Relaxed structures: CoCuAl2

In CoCuAl2, every Co atom was replaced by Ti or Ni. Each began in the structure of CoCuAl2, and the atoms and the lattice relaxed within its symmetry.

CoCuAl2 (P4/mmm), relaxed in PBE (CP2K):
{"group": "P4/mmm", "cell": {"a": 4.139, "c": 2.891}, "sites": [["Al", "2f", 0, 0.5, 0], ["Co", "1d", 0.5, 0.5, 0.5], ["Cu", "1b", 0, 0, 0.5]]}

TiCuAl2 (P4/mmm), relaxed in PBEsol (VASP):
{"group": "P4/mmm", "cell": {"a": 3.915, "c": 3.734}, "sites": [["Al", "2f", 0, 0.5, 0], ["Cu", "1b", 0, 0, 0.5], ["Ti", "1d", 0.5, 0.5, 0.5]]}

NiCuAl2 (P4/mmm), relaxed in PBEsol (VASP):
{"group": "P4/mmm", "cell": {"a": 4.103, "c": 2.91}, "sites": [["Al", "2f", 0, 0.5, 0], ["Cu", "1b", 0, 0, 0.5], ["Ni", "1d", 0.5, 0.5, 0.5]]}

TiCuAl2 (P4/mmm), held on the lattice of CoCuAl2, relaxed in PBEsol (VASP):
{"group": "P4/mmm", "cell": {"a": 4.091, "c": 2.871}, "sites": [["Al", "2f", 0, 0.5, 0], ["Cu", "1b", 0, 0, 0.5], ["Ti", "1d", 0.5, 0.5, 0.5]]}
